Relaxed structures: LuNiC2

In LuNiC2, every Ni atom was replaced by Fe, Co or Pt. Each began in the structure of LuNiC2, and the atoms and the lattice relaxed within its symmetry.

LuNiC2 (P4/nmm), relaxed in r2SCAN+rVV10:
{"group": "P4/nmm", "origin": 2, "cell": {"a": 3.427, "c": 7.331}, "sites": [["C", "2c", 0.25, 0.25, 0.1608], ["C", "2c", 0.25, 0.25, 0.3494], ["Lu", "2c", 0.25, 0.25, 0.6642], ["Ni", "2a", 0.25, 0.75, 0]]}

LuFeC2 (P4/nmm), spin-polarized, relaxed in PBEsol:
{"group": "P4/nmm", "origin": 2, "cell": {"a": 3.396, "c": 7.313}, "sites": [["C", "2c", 0.25, 0.25, 0.1487], ["C", "2c", 0.25, 0.25, 0.3451], ["Fe", "2a", 0.25, 0.75, 0], ["Lu", "2c", 0.25, 0.25, 0.6598]]}

LuFeC2 (P4/nmm), spin-polarized, relaxed in r2SCAN+rVV10:
{"group": "P4/nmm", "origin": 2, "cell": {"a": 3.398, "c": 7.571}, "sites": [["C", "2c", 0.25, 0.25, 0.169], ["C", "2c", 0.25, 0.25, 0.3539], ["Fe", "2a", 0.25, 0.75, 0], ["Lu", "2c", 0.25, 0.25, 0.6594]]}

LuCoC2 (P4/nmm), relaxed in PBEsol:
{"group": "P4/nmm", "origin": 2, "cell": {"a": 3.413, "c": 7.189}, "sites": [["C", "2c", 0.25, 0.25, 0.1442], ["C", "2c", 0.25, 0.25, 0.3426], ["Co", "2a", 0.25, 0.75, 0], ["Lu", "2c", 0.25, 0.25, 0.6623]]}

LuCoC2 (P4/nmm), relaxed in r2SCAN+rVV10:
{"group": "P4/nmm", "origin": 2, "cell": {"a": 3.419, "c": 7.236}, "sites": [["C", "2c", 0.25, 0.25, 0.1456], ["C", "2c", 0.25, 0.25, 0.3425], ["Co", "2a", 0.25, 0.75, 0], ["Lu", "2c", 0.25, 0.25, 0.6621]]}

LuPtC2 (P4/nmm), unstable to distortion according to a learned potential, relaxed in PBEsol:
{"group": "P4/nmm", "origin": 2, "cell": {"a": 3.667, "c": 7.518}, "sites": [["C", "2c", 0.25, 0.25, 0.1778], ["C", "2c", 0.25, 0.25, 0.3587], ["Lu", "2c", 0.25, 0.25, 0.6593], ["Pt", "2a", 0.25, 0.75, 0]]}

LuPtC2 (P4/nmm), unstable to distortion according to a learned potential, relaxed in r2SCAN+rVV10:
{"group": "P4/nmm", "origin": 2, "cell": {"a": 3.676, "c": 7.554}, "sites": [["C", "2c", 0.25, 0.25, 0.1808], ["C", "2c", 0.25, 0.25, 0.36], ["Lu", "2c", 0.25, 0.25, 0.6607], ["Pt", "2a", 0.25, 0.75, 0]]}

LuPtC2 (P4/nmm), unstable to distortion according to a learned potential, relaxed in HSE06:
{"group": "P4/nmm", "origin": 2, "cell": {"a": 3.689, "c": 7.559}, "sites": [["C", "2c", 0.25, 0.25, 0.1791], ["C", "2c", 0.25, 0.25, 0.3575], ["Lu", "2c", 0.25, 0.25, 0.6605], ["Pt", "2a", 0.25, 0.75, 0]]}

LuPtC2 (P4/nmm), held on the lattice of LuNiC2, relaxed in r2SCAN:
{"group": "P4/nmm", "origin": 2, "cell": {"a": 3.438, "c": 7.35}, "sites": [["C", "2c", 0.25, 0.25, 0.1863], ["C", "2c", 0.25, 0.25, 0.3679], ["Lu", "2c", 0.25, 0.25, 0.6628], ["Pt", "2a", 0.25, 0.75, 0]]}

LuPtC2 (P4/nmm), held on the lattice of LuNiC2, relaxed in PBEsol:
{"group": "P4/nmm", "origin": 2, "cell": {"a": 3.418, "c": 7.285}, "sites": [["C", "2c", 0.25, 0.25, 0.1849], ["C", "2c", 0.25, 0.25, 0.3687], ["Lu", "2c", 0.25, 0.25, 0.6634], ["Pt", "2a", 0.25, 0.75, 0]]}

LuPtC2 (P4/nmm), held on the lattice of LuNiC2, relaxed in r2SCAN+rVV10:
{"group": "P4/nmm", "origin": 2, "cell": {"a": 3.427, "c": 7.331}, "sites": [["C", "2c", 0.25, 0.25, 0.1866], ["C", "2c", 0.25, 0.25, 0.3686], ["Lu", "2c", 0.25, 0.25, 0.6634], ["Pt", "2a", 0.25, 0.75, 0]]}
